Relaxed structures: Au5Ag4In2

One point defect at a time was put into Au5Ag4In2: Au-on-In antisite; Au vacancy (next to 8 Ag and 4 Au). The perfect cell has 44 atoms. Its lattice was held, and the atoms relaxed.

Au5Ag4In2 (Pbam), relaxed in r2SCAN:
{"group": "Pbam", "cell": {"a": 7.007, "b": 18.421, "c": 3.189}, "sites": [["Ag", "4g", 0.021, 0.1304, 0], ["Ag", "4g", 0.1736, 0.4578, 0], ["Au", "2b", 0, 0, 0.5], ["Au", "4h", 0.157, 0.5873, 0.5], ["Au", "4h", 0.202, 0.3256, 0.5], ["In", "4g", 0.12, 0.7164, 0]]}

Au5Ag4In2 (Pbam), relaxed in r2SCAN+D3(BJ):
{"group": "Pbam", "cell": {"a": 6.979, "b": 18.307, "c": 3.15}, "sites": [["Ag", "4g", 0.0213, 0.1311, 0], ["Ag", "4g", 0.1738, 0.4575, 0], ["Au", "2b", 0, 0, 0.5], ["Au", "4h", 0.1569, 0.587, 0.5], ["Au", "4h", 0.201, 0.3255, 0.5], ["In", "4g", 0.121, 0.7165, 0]]}

A neutral Au-on-In antisite in Au5Ag4In2 (Pbam), 44-atom cell, relaxed in r2SCAN:
44
Lattice="0 0 6.3775 7.007 0 0 0 18.4211 0" pbc="T T T"
Ag 4.717 0.778 0
Ag 0.161 2.401 0
In 2.677 3.983 0
In 6.164 5.244 0
Ag 3.65 6.825 0
Ag 1.204 8.433 0
Ag 5.782 10 0
Ag 3.316 11.643 0
Au 0.887 13.252 0
In 4.259 14.42 0
Ag 6.872 15.934 0
Ag 2.288 17.596 0
Au 5.595 12.431 1.547
Au 2.415 1.591 1.59
Au 4.94 3.211 1.594
Au 1.422 5.997 1.598
Au 5.9 7.617 1.603
Au 3.486 9.238 1.583
Au 1.075 10.827 1.588
Au 4.614 16.804 1.575
Au 0.006 18.4 1.566
Au 2.089 15.191 1.652
Ag 4.738 0.766 3.189
Ag 0.162 2.372 3.189
In 2.677 3.974 3.189
In 6.169 5.231 3.189
Ag 3.643 6.836 3.189
Ag 1.209 8.451 3.189
Ag 5.77 10.016 3.189
Ag 3.356 11.638 3.189
In 0.81 13.18 3.189
In 4.402 14.431 3.189
Ag 6.851 16.029 3.189
Ag 2.296 17.638 3.189
Au 2.089 15.191 4.725
Au 2.415 1.591 4.788
Au 4.94 3.211 4.784
Au 1.422 5.997 4.779
Au 5.9 7.617 4.774
Au 3.486 9.238 4.795
Au 1.075 10.827 4.79
Au 5.595 12.431 4.83
Au 4.614 16.804 4.803
Au 0.006 18.4 4.812

A neutral Au-on-In antisite in Au5Ag4In2 (Pbam), 44-atom cell, relaxed in PBEsol:
44
Lattice="0 0 6.1222 6.9693 0 0 0 18.639 0" pbc="T T T"
Ag 4.675 0.771 0
Ag 0.096 2.412 0
In 2.535 4.056 0
In 6.024 5.268 0
Ag 3.572 6.906 0
Ag 1.178 8.546 0
Ag 5.77 10.131 0
Ag 3.358 11.812 0
Au 0.939 13.425 0
In 4.391 14.554 0
Ag 6.88 16.124 0
Ag 2.295 17.822 0
Au 2.359 1.602 1.53
Au 4.811 3.206 1.527
Au 1.321 6.116 1.536
Au 5.834 7.714 1.531
Au 3.475 9.352 1.515
Au 1.117 10.957 1.524
Au 5.661 12.541 1.521
Au 2.176 15.409 1.542
Au 4.628 17.005 1.523
Au 0.007 18.608 1.518
Ag 4.688 0.772 3.061
Ag 0.098 2.406 3.061
In 2.544 4.055 3.061
In 6.018 5.265 3.061
Ag 3.572 6.922 3.061
Ag 1.19 8.562 3.061
Ag 5.766 10.118 3.061
Ag 3.395 11.771 3.061
In 0.954 13.378 3.061
In 4.448 14.574 3.061
Ag 6.884 16.192 3.061
Ag 2.306 17.835 3.061
Au 2.359 1.602 4.592
Au 4.811 3.206 4.595
Au 1.321 6.116 4.586
Au 5.834 7.714 4.591
Au 3.475 9.352 4.607
Au 1.117 10.957 4.599
Au 5.661 12.541 4.601
Au 2.176 15.409 4.58
Au 4.628 17.005 4.6
Au 0.007 18.608 4.604

A neutral Au-on-In antisite in Au5Ag4In2 (Pbam), 44-atom cell, relaxed in r2SCAN+D3(BJ):
44
Lattice="0 0 6.3005 6.9786 0 0 0 18.307 0" pbc="T T T"
Ag 4.702 0.775 0
Ag 0.159 2.398 0
In 2.652 3.961 0
In 6.128 5.206 0
Ag 3.634 6.767 0
Ag 1.2 8.377 0
Ag 5.758 9.947 0
Ag 3.304 11.588 0
Au 0.875 13.164 0
In 4.277 14.329 0
Ag 6.842 15.834 0
Ag 2.28 17.489 0
Au 5.579 12.353 1.546
Au 2.404 1.579 1.572
Au 4.905 3.192 1.574
Au 1.404 5.959 1.578
Au 5.875 7.573 1.581
Au 3.474 9.18 1.562
Au 1.073 10.753 1.571
Au 2.096 15.097 1.615
Au 4.599 16.705 1.561
Au 0.008 18.287 1.555
Ag 4.719 0.769 3.15
Ag 0.16 2.379 3.15
In 2.653 3.955 3.15
In 6.131 5.197 3.15
Ag 3.629 6.778 3.15
Ag 1.206 8.391 3.15
Ag 5.745 9.953 3.15
Ag 3.336 11.576 3.15
In 0.828 13.107 3.15
In 4.38 14.341 3.15
Ag 6.831 15.908 3.15
Ag 2.288 17.521 3.15
Au 2.404 1.579 4.729
Au 4.905 3.192 4.726
Au 1.404 5.959 4.722
Au 5.875 7.573 4.72
Au 3.474 9.18 4.738
Au 1.073 10.753 4.729
Au 2.096 15.097 4.685
Au 4.599 16.705 4.739
Au 0.008 18.287 4.745
Au 5.579 12.353 4.755

A neutral Au vacancy (next to 8 Ag and 4 Au) in Au5Ag4In2 (Pbam), 44-atom cell, relaxed in r2SCAN:
{"group": "P2/m", "cell": {"a": 7.007, "b": 6.377, "c": 18.421, "beta": 90.0}, "sites": [["Ag", "4o", 0.0367, 0.2665, 0.1218], ["Ag", "4o", 0.1744, 0.2496, 0.4568], ["Ag", "4o", 0.3143, 0.2588, 0.9617], ["Ag", "4o", 0.4748, 0.2496, 0.6301], ["Au", "1a", 0, 0, 0], ["Au", "1g", 0.5, 0, 0.5], ["Au", "1h", 0.5, 0.5, 0.5], ["Au", "2m", 0.1536, 0, 0.5871], ["Au", "2m", 0.2091, 0, 0.3226], ["Au", "2m", 0.2748, 0, 0.8325], ["Au", "2m", 0.3497, 0, 0.0872], ["Au", "2n", 0.1535, 0.5, 0.5875], ["Au", "2n", 0.2083, 0.5, 0.3235], ["Au", "2n", 0.276, 0.5, 0.8269], ["Au", "2n", 0.3652, 0.5, 0.0884], ["In", "4o", 0.1136, 0.2474, 0.7172], ["In", "4o", 0.3983, 0.2486, 0.2154]]}

A neutral Au vacancy (next to 8 Ag and 4 Au) in Au5Ag4In2 (Pbam), 44-atom cell, relaxed in PBEsol:
{"group": "P2/m", "cell": {"a": 6.969, "b": 6.122, "c": 18.639, "beta": 90.0}, "sites": [["Ag", "4o", 0.0252, 0.2615, 0.1234], ["Ag", "4o", 0.1718, 0.2499, 0.4572], ["Ag", "4o", 0.3196, 0.2564, 0.9608], ["Ag", "4o", 0.4825, 0.2499, 0.6301], ["Au", "1a", 0, 0, 0], ["Au", "1g", 0.5, 0, 0.5], ["Au", "1h", 0.5, 0.5, 0.5], ["Au", "2m", 0.1587, 0, 0.5867], ["Au", "2m", 0.196, 0, 0.3255], ["Au", "2m", 0.2928, 0, 0.8326], ["Au", "2m", 0.3427, 0, 0.0865], ["Au", "2n", 0.1592, 0.5, 0.587], ["Au", "2n", 0.1953, 0.5, 0.3264], ["Au", "2n", 0.2928, 0.5, 0.8287], ["Au", "2n", 0.3538, 0.5, 0.0873], ["In", "4o", 0.1294, 0.2484, 0.7185], ["In", "4o", 0.3781, 0.2496, 0.2166]]}

A neutral Au vacancy (next to 8 Ag and 4 Au) in Au5Ag4In2 (Pbam), 44-atom cell, relaxed in r2SCAN+D3(BJ):
{"group": "P2/m", "cell": {"a": 6.979, "b": 6.301, "c": 18.307, "beta": 90.0}, "sites": [["Ag", "4o", 0.0366, 0.2658, 0.1227], ["Ag", "4o", 0.1748, 0.2498, 0.4565], ["Ag", "4o", 0.3131, 0.2594, 0.9614], ["Ag", "4o", 0.4744, 0.2498, 0.6308], ["Au", "1a", 0, 0, 0], ["Au", "1g", 0.5, 0, 0.5], ["Au", "1h", 0.5, 0.5, 0.5], ["Au", "2m", 0.1534, 0, 0.5868], ["Au", "2m", 0.2079, 0, 0.3227], ["Au", "2m", 0.2763, 0, 0.8323], ["Au", "2m", 0.3507, 0, 0.0868], ["Au", "2n", 0.1533, 0.5, 0.5873], ["Au", "2n", 0.2071, 0.5, 0.3235], ["Au", "2n", 0.2783, 0.5, 0.8268], ["Au", "2n", 0.3643, 0.5, 0.088], ["In", "4o", 0.1148, 0.2474, 0.7174], ["In", "4o", 0.3965, 0.2485, 0.2155]]}
